Crystal record: In7As6Sb (R3m)

The starting structure is that of InAs (F-43m), with 1/7 of the As replaced by Sb in one ordered arrangement.

How was it computed?
The DFT code relaxed the cell in PBEsol, with the DFT code's soft PAW datasets, plane waves to 420 eV, Gaussian smearing of 0.02 eV. A copy was also relaxed with the machine-learned potential PET-OMat-S and r2SCAN.

Computing times, on virtual CPUs of a shared Intel Xeon (Granite Rapids) server
Method | k-points | One run
PBEsol | 6×6×6 | 2.2 min on 4 CPUs
r2SCAN | 6×6×6 | 1.9 min on 4 CPUs
HSEsol | 4×4×4 | 5.5 min on 8 CPUs
PET-OMat-S | n/a | under 1 s on 1 CPU
One run is the wall time to compute the 14-atom cell from scratch, at fixed geometry with those k-points, plus any analysis of its bands, orbitals and charges, which differs between methods.

Where are the atoms?
The crystal is trigonal (R3m). Its primitive cell in POSCAR format:
In7As6Sb
1.0
2.1744 1.2554 24.8639
-2.1744 1.2554 24.8639
0 -2.5108 24.8639
As In Sb
6 7 1
Direct
0.0004 0.0004 0.0004
0.2869 0.2869 0.2869
0.5734 0.5734 0.5734
0.1407 0.1407 0.1407
0.4273 0.4273 0.4273
0.7138 0.7138 0.7138
0.3223 0.3223 0.3223
0.6089 0.6089 0.6089
0.8953 0.8953 0.8953
0.1759 0.1759 0.1759
0.4626 0.4626 0.4626
0.7492 0.7492 0.7492
0.0357 0.0357 0.0357
0.8576 0.8576 0.8576

What does the calculation predict?
Method | Formation energy (eV/atom) | Bulk modulus (GPa)
PBEsol | −0.163 | n/a
PET-OMat-S | −0.206 | 47
r2SCAN | −0.356 | n/a

What is known of its stability?
At 0 K, PET-OMat-S finds no imaginary vibration at the zone centre.